Relaxed structures: RuB

The amount of Fe in RuB was varied, by putting it in place of one Ru atom in cells of 32, 16 and 8 atoms. In each cell the atoms and the lattice relaxed.

Fe substituting for Ru in RuB (Immm), 6.25% Fe, relaxed in r2SCAN (our DFT code):
{"group": "Fmm2", "cell": {"a": 9.83, "b": 11.618, "c": 11.367}, "sites": [["B", "8d", 0.1538, 0, 0.9955], ["B", "8d", 0.1603, 0, 0.5001], ["B", "16e", 0.0905, 0.122, 0.7522], ["B", "16e", 0.0917, 0.1251, 0.25], ["B", "16e", 0.1583, 0.2498, 0.0004], ["Fe", "4a", 0, 0, 0.8715], ["Ru", "4a", 0, 0, 0.1239], ["Ru", "4a", 0, 0, 0.3737], ["Ru", "4a", 0, 0, 0.6277], ["Ru", "8c", 0, 0.2495, 0.8737], ["Ru", "8c", 0, 0.2496, 0.6267], ["Ru", "16e", 0.2485, 0.1243, 0.8763], ["Ru", "16e", 0.2498, 0.1245, 0.6239]]}

Fe substituting for Ru in RuB (Immm), 6.25% Fe, relaxed in PBEsol (our DFT code):
{"group": "Fmm2", "cell": {"a": 9.813, "b": 11.505, "c": 11.342}, "sites": [["B", "8d", 0.1538, 0, 0.9955], ["B", "8d", 0.1603, 0, 0.4999], ["B", "16e", 0.0904, 0.1217, 0.7522], ["B", "16e", 0.0916, 0.1252, 0.25], ["B", "16e", 0.1584, 0.2498, 0.0005], ["Fe", "4a", 0, 0, 0.8715], ["Ru", "4a", 0, 0, 0.1238], ["Ru", "4a", 0, 0, 0.3739], ["Ru", "4a", 0, 0, 0.6269], ["Ru", "8c", 0, 0.2492, 0.8741], ["Ru", "8c", 0, 0.2494, 0.6266], ["Ru", "16e", 0.2487, 0.1244, 0.876], ["Ru", "16e", 0.2499, 0.1244, 0.6241]]}

Fe substituting for Ru in RuB (Immm), 6.25% Fe, relaxed in r2SCAN+SOC (our DFT code):
{"group": "Fmm2", "cell": {"a": 9.83, "b": 11.619, "c": 11.366}, "sites": [["B", "8d", 0.1538, 0, 0.9954], ["B", "8d", 0.1603, 0, 0.5001], ["B", "16e", 0.0905, 0.122, 0.7522], ["B", "16e", 0.0917, 0.125, 0.25], ["B", "16e", 0.1583, 0.2498, 0.0004], ["Fe", "4a", 0, 0, 0.8715], ["Ru", "4a", 0, 0, 0.124], ["Ru", "4a", 0, 0, 0.3737], ["Ru", "4a", 0, 0, 0.6277], ["Ru", "8c", 0, 0.2495, 0.8737], ["Ru", "8c", 0, 0.2496, 0.6268], ["Ru", "16e", 0.2485, 0.1243, 0.8763], ["Ru", "16e", 0.2498, 0.1245, 0.6239]]}

Fe substituting for Ru in RuB (Immm), 6.25% Fe, relaxed in HSE06 (our DFT code):
{"group": "Fmm2", "cell": {"a": 9.794, "b": 11.485, "c": 11.318}, "sites": [["B", "8d", 0.1524, 0, 0.9951], ["B", "8d", 0.1597, 0, 0.5002], ["B", "16e", 0.0914, 0.1221, 0.7518], ["B", "16e", 0.0926, 0.1249, 0.2502], ["B", "16e", 0.1575, 0.2498, 0.0001], ["Fe", "4a", 0, 0, 0.8723], ["Ru", "4a", 0, 0, 0.1244], ["Ru", "4a", 0, 0, 0.374], ["Ru", "4a", 0, 0, 0.6283], ["Ru", "8c", 0, 0.2499, 0.6266], ["Ru", "8c", 0, 0.2499, 0.8735], ["Ru", "16e", 0.2481, 0.1243, 0.8765], ["Ru", "16e", 0.2497, 0.1245, 0.624]]}

Fe substituting for Ru in RuB (Immm), 12.5% Fe, relaxed in r2SCAN (our DFT code):
16
Lattice="2.8907 -4.8998 0 2.8907 4.8998 0 -2.8907 0 5.6632" pbc="T T T"
B 2.891 -3.393 0.045
B 2.891 -1.57 0
B 2.891 1.57 0
B 2.891 3.393 0.045
Ru 1.445 -2.45 1.4
Ru 2.891 0 1.432
Ru 1.445 2.45 1.4
Fe 0 0 1.455
B 1.473 -4.011 2.805
B 1.418 -0.888 2.805
B 1.418 0.888 2.805
B 1.473 4.011 2.805
Ru 0 0 4.215
Ru 1.445 -2.45 4.258
Ru 2.891 0 4.251
Ru 1.445 2.45 4.258

Fe substituting for Ru in RuB (Immm), 12.5% Fe, relaxed in PBEsol (our DFT code):
16
Lattice="2.8628 -4.8919 0 2.8628 4.8919 0 -2.8628 0 5.6503" pbc="T T T"
B 2.863 -3.387 0.044
B 2.863 -1.568 0.001
B 2.863 1.568 0.001
B 2.863 3.387 0.044
Ru 1.431 -2.446 1.4
Ru 2.863 0 1.424
Ru 1.431 2.446 1.4
Fe 0 0 1.45
B 1.462 -4.006 2.798
B 1.401 -0.886 2.798
B 1.401 0.886 2.798
B 1.462 4.006 2.798
Ru 1.431 -2.446 4.245
Ru 0 0 4.214
Ru 2.863 0 4.241
Ru 1.431 2.446 4.245

Fe substituting for Ru in RuB (Immm), 12.5% Fe, relaxed in r2SCAN+SOC (our DFT code):
16
Lattice="2.8907 -4.9 0 2.8907 4.9 0 -2.8907 0 5.6631" pbc="T T T"
B 2.891 -3.393 0.045
B 2.891 -1.57 0
B 2.891 1.57 0
B 2.891 3.393 0.045
Ru 1.445 -2.45 1.4
Ru 2.891 0 1.432
Ru 1.445 2.45 1.4
Fe 0 0 1.455
B 1.473 -4.012 2.805
B 1.418 -0.888 2.805
B 1.418 0.888 2.805
B 1.473 4.012 2.805
Ru 0 0 4.215
Ru 1.445 -2.45 4.258
Ru 2.891 0 4.251
Ru 1.445 2.45 4.258

Fe substituting for Ru in RuB (Immm), 12.5% Fe, relaxed in HSE06 (our DFT code):
16
Lattice="2.8594 -4.881 0 2.8594 4.881 0 -2.8594 0 5.6373" pbc="T T T"
B 2.859 -3.393 0.049
B 2.859 -1.556 0.004
B 2.859 1.556 0.004
B 2.859 3.393 0.049
Ru 1.43 -2.441 1.391
Fe 0 0 1.437
Ru 2.859 0 1.426
Ru 1.43 2.441 1.391
B 1.456 -3.987 2.795
B 1.404 -0.894 2.795
B 1.404 0.894 2.795
B 1.456 3.987 2.795
Ru 1.43 -2.441 4.237
Ru 0 0 4.189
Ru 2.859 0 4.229
Ru 1.43 2.441 4.237

Fe substituting for Ru in RuB (Immm), 25% Fe, relaxed in r2SCAN (our DFT code):
8
Lattice="-1.4351 2.431 -2.8096 -1.4351 -2.431 -2.8096 -4.3099 2.431 2.8119" pbc="T T T"
Fe -2.866 0 -4.181
B -1.461 -0.91 -2.792
B -4.278 0.88 -2.836
B -1.461 0.91 -2.792
Ru -2.861 0 -1.436
Ru -4.318 2.431 -1.389
B -2.843 1.551 -0.026
Ru -4.322 2.431 1.412

Fe substituting for Ru in RuB (Immm), 25% Fe, relaxed in PBEsol (our DFT code):
8
Lattice="-1.4202 2.4276 -2.8051 -1.4202 -2.4276 -2.8051 -4.2639 2.4276 2.8068" pbc="T T T"
Fe -2.836 0 -4.176
B -1.448 -0.908 -2.788
B -4.23 0.878 -2.832
B -1.448 0.908 -2.788
Ru -2.833 0 -1.426
Ru -4.273 2.428 -1.393
B -2.81 1.55 -0.027
Ru -4.275 2.428 1.41

Fe substituting for Ru in RuB (Immm), 25% Fe, relaxed in r2SCAN+SOC (our DFT code):
8
Lattice="-1.4352 2.431 -2.8096 -1.4352 -2.431 -2.8096 -4.31 2.431 2.8118" pbc="T T T"
Fe -2.866 0 -4.181
B -1.461 -0.91 -2.792
B -4.278 0.88 -2.836
B -1.461 0.91 -2.792
Ru -2.861 0 -1.436
Ru -4.319 2.431 -1.39
B -2.843 1.551 -0.026
Ru -4.322 2.431 1.412

Fe substituting for Ru in RuB (Immm), 25% Fe, relaxed in HSE06 (our DFT code):
8
Lattice="-1.4183 2.4222 -2.7991 -1.4183 -2.4222 -2.7991 -4.2569 2.4222 2.8002" pbc="T T T"
Fe -2.833 0 -4.176
B -1.444 -0.92 -2.777
B -4.227 0.886 -2.82
B -1.444 0.92 -2.777
Ru -2.828 0 -1.438
Ru -4.265 2.422 -1.385
B -2.809 1.536 -0.021
Ru -4.268 2.422 1.402

Fe substituting for Ru in RuB (Immm), 25% Fe, relaxed in optB88-vdW (CP2K):
8
Lattice="-1.4489 2.4472 -2.8276 -1.4489 -2.4472 -2.8276 -4.3529 2.4472 2.8307" pbc="T T T"
Fe -2.893 0 -4.216
B -4.319 0.879 -2.855
B -1.475 -0.909 -2.809
B -1.475 0.909 -2.809
Ru -2.888 0 -1.439
Ru -4.362 2.447 -1.405
B -2.87 1.568 -0.027
Ru -4.366 2.447 1.43
